Relaxed structures: NiAgCu2Al6

In NiAgCu2Al6, every Ni atom was replaced by Co or Pt. Each began in the structure of NiAgCu2Al6, and the atoms and the lattice relaxed within its symmetry.

NiAgCu2Al6 (P3m1), relaxed in PBEsol (our DFT code):
{"group": "P3m1", "cell": {"a": 4.145, "c": 10.014}, "sites": [["Ag", "1b", "1/3", "2/3", 0.0802], ["Al", "1a", 0, 0, 0.1823], ["Al", "1a", 0, 0, 0.684], ["Al", "1b", "1/3", "2/3", 0.333], ["Al", "1b", "1/3", "2/3", 0.8216], ["Al", "1c", "2/3", "1/3", 0.506], ["Al", "1c", "2/3", "1/3", 0.9608], ["Cu", "1a", 0, 0, 0.4299], ["Cu", "1b", "1/3", "2/3", 0.5789], ["Ni", "1a", 0, 0, 0.9232]]}

NiAgCu2Al6 (P3m1), relaxed in LDA (GPAW):
{"group": "P3m1", "cell": {"a": 4.106, "c": 9.924}, "sites": [["Ag", "1b", "1/3", "2/3", 0.0804], ["Al", "1a", 0, 0, 0.1819], ["Al", "1a", 0, 0, 0.6838], ["Al", "1b", "1/3", "2/3", 0.3332], ["Al", "1b", "1/3", "2/3", 0.8217], ["Al", "1c", "2/3", "1/3", 0.5059], ["Al", "1c", "2/3", "1/3", 0.9616], ["Cu", "1a", 0, 0, 0.4293], ["Cu", "1b", "1/3", "2/3", 0.5793], ["Ni", "1a", 0, 0, 0.9228]]}

NiAgCu2Al6 (P3m1), relaxed in r2SCAN+rVV10 (our DFT code):
{"group": "P3m1", "cell": {"a": 4.141, "c": 10.015}, "sites": [["Ag", "1b", "1/3", "2/3", 0.0808], ["Al", "1a", 0, 0, 0.1824], ["Al", "1a", 0, 0, 0.6837], ["Al", "1b", "1/3", "2/3", 0.3336], ["Al", "1b", "1/3", "2/3", 0.8219], ["Al", "1c", "2/3", "1/3", 0.5059], ["Al", "1c", "2/3", "1/3", 0.9603], ["Cu", "1a", 0, 0, 0.4292], ["Cu", "1b", "1/3", "2/3", 0.5796], ["Ni", "1a", 0, 0, 0.9226]]}

NiAgCu2Al6 (P3m1), relaxed in HSE06 (our DFT code):
{"group": "P3m1", "cell": {"a": 4.17, "c": 10.045}, "sites": [["Ag", "1b", "1/3", "2/3", 0.0797], ["Al", "1a", 0, 0, 0.1823], ["Al", "1a", 0, 0, 0.6859], ["Al", "1b", "1/3", "2/3", 0.3324], ["Al", "1b", "1/3", "2/3", 0.822], ["Al", "1c", "2/3", "1/3", 0.506], ["Al", "1c", "2/3", "1/3", 0.9587], ["Cu", "1a", 0, 0, 0.4309], ["Cu", "1b", "1/3", "2/3", 0.5787], ["Ni", "1a", 0, 0, 0.9234]]}

NiAgCu2Al6 (P3m1), relaxed in HSE03+SOC (our DFT code):
{"group": "P3m1", "cell": {"a": 4.172, "c": 10.064}, "sites": [["Ag", "1b", "1/3", "2/3", 0.08], ["Al", "1a", 0, 0, 0.1822], ["Al", "1a", 0, 0, 0.6857], ["Al", "1b", "1/3", "2/3", 0.3325], ["Al", "1b", "1/3", "2/3", 0.8222], ["Al", "1c", "2/3", "1/3", 0.506], ["Al", "1c", "2/3", "1/3", 0.9589], ["Cu", "1a", 0, 0, 0.4304], ["Cu", "1b", "1/3", "2/3", 0.579], ["Ni", "1a", 0, 0, 0.9231]]}

CoAgCu2Al6 (P3m1), relaxed in r2SCAN (our DFT code):
{"group": "P3m1", "cell": {"a": 4.137, "c": 10.029}, "sites": [["Ag", "1b", "1/3", "2/3", 0.0807], ["Al", "1a", 0, 0, 0.1798], ["Al", "1a", 0, 0, 0.6881], ["Al", "1b", "1/3", "2/3", 0.3331], ["Al", "1b", "1/3", "2/3", 0.8238], ["Al", "1c", "2/3", "1/3", 0.5074], ["Al", "1c", "2/3", "1/3", 0.9534], ["Co", "1a", 0, 0, 0.9252], ["Cu", "1a", 0, 0, 0.4304], ["Cu", "1b", "1/3", "2/3", 0.5783]]}

CoAgCu2Al6 (P3m1), relaxed in PBEsol (our DFT code):
{"group": "P3m1", "cell": {"a": 4.131, "c": 10.007}, "sites": [["Ag", "1b", "1/3", "2/3", 0.08], ["Al", "1a", 0, 0, 0.1799], ["Al", "1a", 0, 0, 0.6882], ["Al", "1b", "1/3", "2/3", 0.3325], ["Al", "1b", "1/3", "2/3", 0.8232], ["Al", "1c", "2/3", "1/3", 0.5078], ["Al", "1c", "2/3", "1/3", 0.9542], ["Co", "1a", 0, 0, 0.9256], ["Cu", "1a", 0, 0, 0.4311], ["Cu", "1b", "1/3", "2/3", 0.5775]]}

CoAgCu2Al6 (P3m1), relaxed in LDA (GPAW):
{"group": "P3m1", "cell": {"a": 4.093, "c": 9.917}, "sites": [["Ag", "1b", "1/3", "2/3", 0.0801], ["Al", "1a", 0, 0, 0.1797], ["Al", "1a", 0, 0, 0.6878], ["Al", "1b", "1/3", "2/3", 0.3327], ["Al", "1b", "1/3", "2/3", 0.8232], ["Al", "1c", "2/3", "1/3", 0.5077], ["Al", "1c", "2/3", "1/3", 0.9549], ["Co", "1a", 0, 0, 0.9255], ["Cu", "1a", 0, 0, 0.4305], ["Cu", "1b", "1/3", "2/3", 0.5778]]}

CoAgCu2Al6 (P3m1), relaxed in r2SCAN+rVV10 (our DFT code):
{"group": "P3m1", "cell": {"a": 4.128, "c": 10.009}, "sites": [["Ag", "1b", "1/3", "2/3", 0.0805], ["Al", "1a", 0, 0, 0.1799], ["Al", "1a", 0, 0, 0.688], ["Al", "1b", "1/3", "2/3", 0.333], ["Al", "1b", "1/3", "2/3", 0.8236], ["Al", "1c", "2/3", "1/3", 0.5074], ["Al", "1c", "2/3", "1/3", 0.9537], ["Co", "1a", 0, 0, 0.9253], ["Cu", "1a", 0, 0, 0.4305], ["Cu", "1b", "1/3", "2/3", 0.5781]]}

CoAgCu2Al6 (P3m1), relaxed in HSE06 (our DFT code):
{"group": "P3m1", "cell": {"a": 4.148, "c": 10.039}, "sites": [["Ag", "1b", "1/3", "2/3", 0.0795], ["Al", "1a", 0, 0, 0.1784], ["Al", "1a", 0, 0, 0.6907], ["Al", "1b", "1/3", "2/3", 0.3321], ["Al", "1b", "1/3", "2/3", 0.8241], ["Al", "1c", "2/3", "1/3", 0.5082], ["Al", "1c", "2/3", "1/3", 0.9523], ["Co", "1a", 0, 0, 0.9256], ["Cu", "1a", 0, 0, 0.4317], ["Cu", "1b", "1/3", "2/3", 0.5774]]}

CoAgCu2Al6 (P3m1), relaxed in HSE03+SOC (our DFT code):
{"group": "P3m1", "cell": {"a": 4.151, "c": 10.048}, "sites": [["Ag", "1b", "1/3", "2/3", 0.0796], ["Al", "1a", 0, 0, 0.1785], ["Al", "1a", 0, 0, 0.6906], ["Al", "1b", "1/3", "2/3", 0.3321], ["Al", "1b", "1/3", "2/3", 0.8241], ["Al", "1c", "2/3", "1/3", 0.5082], ["Al", "1c", "2/3", "1/3", 0.9523], ["Co", "1a", 0, 0, 0.9256], ["Cu", "1a", 0, 0, 0.4314], ["Cu", "1b", "1/3", "2/3", 0.5776]]}

PtAgCu2Al6 (P3m1), relaxed in PBEsol (our DFT code):
{"group": "P3m1", "cell": {"a": 4.215, "c": 10.167}, "sites": [["Ag", "1b", "1/3", "2/3", 0.0869], ["Al", "1a", 0, 0, 0.1876], ["Al", "1a", 0, 0, 0.6737], ["Al", "1b", "1/3", "2/3", 0.3347], ["Al", "1b", "1/3", "2/3", 0.8168], ["Al", "1c", "2/3", "1/3", 0.5061], ["Al", "1c", "2/3", "1/3", 0.9697], ["Cu", "1a", 0, 0, 0.4284], ["Cu", "1b", "1/3", "2/3", 0.577], ["Pt", "1a", 0, 0, 0.9191]]}

PtAgCu2Al6 (P3m1), relaxed in LDA (GPAW):
{"group": "P3m1", "cell": {"a": 4.179, "c": 10.087}, "sites": [["Ag", "1b", "1/3", "2/3", 0.0875], ["Al", "1a", 0, 0, 0.1876], ["Al", "1a", 0, 0, 0.6729], ["Al", "1b", "1/3", "2/3", 0.335], ["Al", "1b", "1/3", "2/3", 0.8164], ["Al", "1c", "2/3", "1/3", 0.5057], ["Al", "1c", "2/3", "1/3", 0.9716], ["Cu", "1a", 0, 0, 0.4278], ["Cu", "1b", "1/3", "2/3", 0.5771], ["Pt", "1a", 0, 0, 0.9185]]}

PtAgCu2Al6 (P3m1), relaxed in r2SCAN+rVV10 (our DFT code):
{"group": "P3m1", "cell": {"a": 4.209, "c": 10.181}, "sites": [["Ag", "1b", "1/3", "2/3", 0.0878], ["Al", "1a", 0, 0, 0.1876], ["Al", "1a", 0, 0, 0.6734], ["Al", "1b", "1/3", "2/3", 0.3352], ["Al", "1b", "1/3", "2/3", 0.8173], ["Al", "1c", "2/3", "1/3", 0.506], ["Al", "1c", "2/3", "1/3", 0.9692], ["Cu", "1a", 0, 0, 0.4276], ["Cu", "1b", "1/3", "2/3", 0.5779], ["Pt", "1a", 0, 0, 0.918]]}

PtAgCu2Al6 (P3m1), relaxed in TM (VASP):
{"group": "P3m1", "cell": {"a": 4.203, "c": 10.145}, "sites": [["Ag", "1b", "1/3", "2/3", 0.0851], ["Al", "1a", 0, 0, 0.1891], ["Al", "1a", 0, 0, 0.6747], ["Al", "1b", "1/3", "2/3", 0.334], ["Al", "1b", "1/3", "2/3", 0.8158], ["Al", "1c", "2/3", "1/3", 0.5065], ["Al", "1c", "2/3", "1/3", 0.9679], ["Cu", "1a", 0, 0, 0.4312], ["Cu", "1b", "1/3", "2/3", 0.5755], ["Pt", "1a", 0, 0, 0.9202]]}

PtAgCu2Al6 (P3m1), relaxed in HSE06 (our DFT code):
{"group": "P3m1", "cell": {"a": 4.241, "c": 10.2}, "sites": [["Ag", "1b", "1/3", "2/3", 0.0863], ["Al", "1a", 0, 0, 0.1879], ["Al", "1a", 0, 0, 0.6762], ["Al", "1b", "1/3", "2/3", 0.334], ["Al", "1b", "1/3", "2/3", 0.8178], ["Al", "1c", "2/3", "1/3", 0.5068], ["Al", "1c", "2/3", "1/3", 0.9639], ["Cu", "1a", 0, 0, 0.4297], ["Cu", "1b", "1/3", "2/3", 0.577], ["Pt", "1a", 0, 0, 0.9204]]}

PtAgCu2Al6 (P3m1), relaxed in HSE03+SOC (our DFT code):
{"group": "P3m1", "cell": {"a": 4.244, "c": 10.207}, "sites": [["Ag", "1b", "1/3", "2/3", 0.0865], ["Al", "1a", 0, 0, 0.1877], ["Al", "1a", 0, 0, 0.6762], ["Al", "1b", "1/3", "2/3", 0.3343], ["Al", "1b", "1/3", "2/3", 0.8181], ["Al", "1c", "2/3", "1/3", 0.5069], ["Al", "1c", "2/3", "1/3", 0.9633], ["Cu", "1a", 0, 0, 0.4294], ["Cu", "1b", "1/3", "2/3", 0.5773], ["Pt", "1a", 0, 0, 0.9202]]}
